Relaxed structures: Mg2Zn5STe6

One point defect at a time was put into Mg2Zn5STe6: Mg vacancy (next to 1 S and 3 Te); Te vacancy (site 1 of 6); Te vacancy (site 2 of 6). The perfect cell has 42 atoms. Its lattice was held, and the atoms relaxed.

Mg2Zn5STe6 (R3m), relaxed in r2SCAN:
{"group": "R3m", "cell": {"a": 4.317, "c": 74.362}, "sites": [["Mg", "3a", 0, 0, 0.5039], ["Mg", "3a", 0, 0, 0.6422], ["S", "3a", 0, 0, 0.5368], ["Te", "3a", 0, 0, 0.1083], ["Te", "3a", 0, 0, 0.2468], ["Te", "3a", 0, 0, 0.3941], ["Te", "3a", 0, 0, 0.6798], ["Te", "3a", 0, 0, 0.8224], ["Te", "3a", 0, 0, 0.9607], ["Zn", "3a", 0, 0, 0.0728], ["Zn", "3a", 0, 0, 0.2114], ["Zn", "3a", 0, 0, 0.3587], ["Zn", "3a", 0, 0, 0.7869], ["Zn", "3a", 0, 0, 0.9252]]}

A neutral Mg vacancy (next to 1 S and 3 Te) in Mg2Zn5STe6 (R3m), 42-atom cell, relaxed in r2SCAN:
41
Lattice="0 7.4768 0 6.4751 3.7384 0 -2.1584 -1.2461 -24.7872" pbc="T T T"
Te -0.004 0.001 -23.803
Te 2.16 3.739 -23.803
Te 4.316 7.473 -23.803
Zn 2.157 1.245 -22.899
Zn -0.001 4.984 -22.899
Zn 4.316 4.984 -22.881
Te 2.157 1.246 -20.256
Te -0.001 4.984 -20.256
Te 4.316 4.984 -20.235
Zn 0.007 2.496 -19.347
Zn 2.149 6.235 -19.347
Zn 4.316 9.959 -19.347
Te 0.002 2.493 -16.708
Te 2.153 6.232 -16.708
Te 4.315 9.964 -16.708
Zn -0.003 -0.001 -15.753
Zn 2.157 3.738 -15.753
Zn 4.315 7.475 -15.753
Te -0.221 0.126 -13.167
Te 2.378 3.865 -13.168
Te 4.315 7.222 -13.167
Mg 2.157 1.246 -12.106
Mg -0.001 4.983 -12.106
S 0.001 4.986 -9.685
S 4.319 4.986 -9.731
S 2.16 8.723 -9.685
Zn -0.121 2.422 -9.153
Zn 4.323 2.633 -9.154
Zn 2.284 6.166 -9.154
Te 0.007 2.496 -6.475
Te 2.154 6.235 -6.476
Te 4.318 9.964 -6.476
Zn -0.006 0.005 -5.596
Zn 2.167 3.743 -5.596
Zn 4.318 7.47 -5.596
Te 2.161 3.74 -2.936
Te 0.001 7.476 -2.935
Te 4.317 7.478 -2.935
Mg 2.158 1.248 -1.826
Mg 0.001 4.984 -1.826
Mg 4.319 4.986 -1.825

A neutral Mg vacancy (next to 1 S and 3 Te) in Mg2Zn5STe6 (R3m), 42-atom cell, relaxed in PBEsol:
41
Lattice="0 7.4176 0 6.4238 3.7088 0 -2.1413 -1.2363 -24.6636" pbc="T T T"
Te -0.005 0.001 -23.665
Te 2.144 3.71 -23.665
Te 4.281 7.413 -23.665
Zn 2.14 1.236 -22.764
Zn -0.001 4.944 -22.764
Zn 4.281 4.944 -22.741
Te 2.14 1.236 -20.139
Te -0.001 4.944 -20.139
Te 4.281 4.944 -20.112
Zn 0.009 2.478 -19.229
Zn 2.13 6.186 -19.229
Zn 4.281 9.878 -19.229
Te 0.004 2.475 -16.608
Te 2.132 6.184 -16.607
Te 4.28 9.88 -16.607
Zn -0.007 0.001 -15.654
Zn 2.143 3.71 -15.655
Zn 4.28 7.411 -15.654
Te -0.284 0.163 -13.086
Te 2.422 3.871 -13.088
Te 4.281 7.09 -13.086
Mg 2.14 1.236 -12.067
Mg -0.001 4.944 -12.067
S 4.285 4.947 -9.73
S 2.143 1.237 -9.639
S 0.002 4.946 -9.639
Zn -0.113 2.407 -9.135
Zn 4.287 2.606 -9.136
Zn 2.259 6.118 -9.136
Te 0.006 2.476 -6.47
Te 2.139 6.185 -6.471
Te 4.284 9.887 -6.471
Zn -0.004 0.004 -5.592
Zn 2.149 3.713 -5.592
Zn 4.284 7.412 -5.592
Te 2.144 3.711 -2.952
Te 0.002 7.417 -2.952
Te 4.283 7.42 -2.952
Mg 2.141 1.238 -1.807
Mg 0.002 4.944 -1.807
Mg 4.286 4.947 -1.807

A neutral Te vacancy (site 1 of 6) in Mg2Zn5STe6 (R3m), 42-atom cell, relaxed in r2SCAN:
41
Lattice="0 7.4768 0 6.4751 3.7384 0 -2.1584 -1.2461 -24.7872" pbc="T T T"
Te 2.158 3.77 -24.03
Te 0.027 7.46 -24.03
Te 4.288 7.46 -24.035
Zn 0 4.984 -23.071
Zn 4.315 4.987 -23.071
Zn 2.159 8.72 -23.071
Te 2.162 1.255 -20.407
Te -0.014 4.977 -20.407
Te 4.326 4.984 -20.407
Zn 0.007 2.488 -19.46
Zn 4.317 2.5 -19.46
Zn 2.151 6.227 -19.486
Te 0.011 2.486 -16.796
Te 4.316 2.505 -16.796
Te 2.146 6.224 -16.812
Zn 4.313 7.475 -15.926
Zn 2.158 3.741 -15.838
Zn 0.002 7.475 -15.838
Te 4.315 7.476 -13.279
Te 2.158 3.74 -13.164
Te 0.001 7.476 -13.164
Mg -0.046 4.958 -12.047
Mg 4.318 5.035 -12.047
Mg 2.203 8.698 -12.047
S -0.102 4.926 -9.573
S 4.319 5.099 -9.573
S 2.258 8.667 -9.573
Zn -0.48 2.769 -8.815
Zn 2.639 6.508 -8.813
Zn 4.317 9.415 -8.815
Te -0.105 2.554 -6.197
Te 2.266 6.293 -6.196
Te 4.318 9.847 -6.197
Zn 0.001 0.001 -5.519
Zn 2.16 3.739 -5.519
Zn 4.319 7.478 -4.727
Te 0 0 -2.862
Te 2.159 3.739 -2.862
Mg 4.317 5.344 -2.084
Mg 2.47 8.543 -2.084
Mg 6.161 8.542 -2.089

A neutral Te vacancy (site 1 of 6) in Mg2Zn5STe6 (R3m), 42-atom cell, relaxed in PBEsol:
41
Lattice="0 7.4176 0 6.4238 3.7088 0 -2.1413 -1.2363 -24.6636" pbc="T T T"
Te 2.141 3.74 -23.918
Te 0.026 7.402 -23.918
Te 4.255 7.401 -23.924
Zn -0.001 4.945 -22.966
Zn 4.28 4.948 -22.966
Zn 2.142 8.651 -22.966
Te 2.145 1.246 -20.316
Te -0.016 4.936 -20.316
Te 4.293 4.944 -20.316
Zn 0.007 2.468 -19.373
Zn 4.282 2.48 -19.373
Zn 2.134 6.177 -19.404
Te 0.012 2.465 -16.724
Te 4.282 2.486 -16.724
Te 2.128 6.174 -16.744
Zn 4.278 7.415 -15.861
Zn 2.141 3.713 -15.772
Zn 0.003 7.415 -15.772
Te 4.282 7.417 -13.227
Te 2.142 3.71 -13.118
Te 0.001 7.417 -13.118
Mg -0.043 4.92 -11.973
Mg 4.283 4.994 -11.972
Mg 2.184 8.63 -11.972
S -0.076 4.901 -9.494
S 4.283 5.034 -9.493
S 2.218 8.61 -9.493
Zn -0.452 2.731 -8.761
Zn 2.593 6.442 -8.762
Zn 4.28 9.37 -8.761
Te -0.105 2.535 -6.147
Te 2.249 6.243 -6.147
Te 4.284 9.768 -6.147
Zn 0.001 0.001 -5.455
Zn 2.143 3.71 -5.455
Zn 4.284 7.418 -4.731
Te 0.001 0 -2.827
Te 2.142 3.709 -2.827
Mg 4.283 5.36 -2.091
Mg 2.501 8.447 -2.091
Mg 6.062 8.445 -2.097

A neutral Te vacancy (site 2 of 6) in Mg2Zn5STe6 (R3m), 42-atom cell, relaxed in r2SCAN:
41
Lattice="0 7.4768 0 6.4751 3.7384 0 -2.1584 -1.2461 -24.7872" pbc="T T T"
Te -0.086 -0.049 -23.92
Te 2.107 3.69 -23.8
Te 4.249 7.456 -23.8
Zn 2.063 1.191 -22.915
Zn 4.273 4.938 -22.915
Zn -0.063 4.97 -22.915
Te 2.068 1.194 -20.282
Te 4.263 4.948 -20.284
Te -0.058 4.956 -20.284
Zn 4.235 2.445 -19.407
Zn -0.068 2.471 -19.364
Zn 2.106 6.182 -19.364
Te 4.232 2.443 -16.772
Te -0.074 2.477 -16.728
Te 2.108 6.174 -16.728
Zn -0.075 -0.044 -15.931
Zn 2.101 3.681 -15.795
Zn 4.238 7.456 -15.795
Te -0.08 -0.046 -13.319
Te 2.135 3.648 -13.151
Te 4.227 7.502 -13.151
Mg -0.006 4.985 -12.13
Mg 4.314 4.979 -12.13
Mg 1.976 1.141 -11.992
S 0.321 5.002 -9.699
S 4.492 5.254 -9.699
S 1.493 0.862 -9.614
Zn -0.021 2.76 -9.092
Zn 2.38 6.079 -9.092
Zn -0.551 -0.318 -8.661
Te 0.298 2.653 -6.437
Te 2.447 6.408 -6.437
Zn -0.197 -0.114 -6.267
Zn 1.842 4.274 -5.224
Zn 4.622 6.935 -5.224
Te -0.15 -0.087 -3.333
Te 2.124 3.729 -2.743
Te 4.292 7.451 -2.743
Mg 1.911 1.103 -1.97
Mg 4.414 4.882 -1.786
Mg -0.04 5.121 -1.786

A neutral Te vacancy (site 2 of 6) in Mg2Zn5STe6 (R3m), 42-atom cell, relaxed in PBEsol:
41
Lattice="0 7.4176 0 6.4238 3.7088 0 -2.1413 -1.2363 -24.6636" pbc="T T T"
Te -0.088 -0.051 -23.804
Te 2.088 3.659 -23.666
Te 4.213 7.397 -23.666
Zn 2.039 1.177 -22.797
Zn -0.064 4.934 -22.798
Zn 4.241 4.895 -22.798
Te 2.048 1.182 -20.181
Te -0.057 4.919 -20.183
Te 4.232 4.909 -20.183
Zn 4.2 2.425 -19.317
Zn -0.068 2.454 -19.269
Zn 2.092 6.132 -19.269
Te 4.196 2.423 -16.7
Te -0.073 2.461 -16.652
Te 2.095 6.124 -16.652
Zn -0.074 -0.043 -15.876
Zn 2.086 3.652 -15.723
Zn 4.206 7.398 -15.723
Te -0.081 -0.047 -13.281
Te 2.122 3.613 -13.1
Te 4.191 7.449 -13.1
Mg -0.001 4.949 -12.062
Mg 4.285 4.942 -12.062
Mg 1.949 1.125 -11.923
S 0.326 4.975 -9.632
S 4.472 5.212 -9.632
S 1.476 0.852 -9.546
Zn -0.018 2.747 -9.022
Zn 2.37 6.029 -9.022
Zn -0.527 -0.304 -8.633
Te 0.33 2.605 -6.399
Te 2.421 6.4 -6.399
Zn -0.228 -0.131 -6.23
Zn 1.825 4.269 -5.194
Zn 4.61 6.863 -5.194
Te -0.171 -0.099 -3.374
Te 2.101 3.698 -2.727
Te 4.253 7.388 -2.727
Mg 1.866 1.077 -1.974
Mg 4.391 4.831 -1.767
Mg -0.045 5.096 -1.767
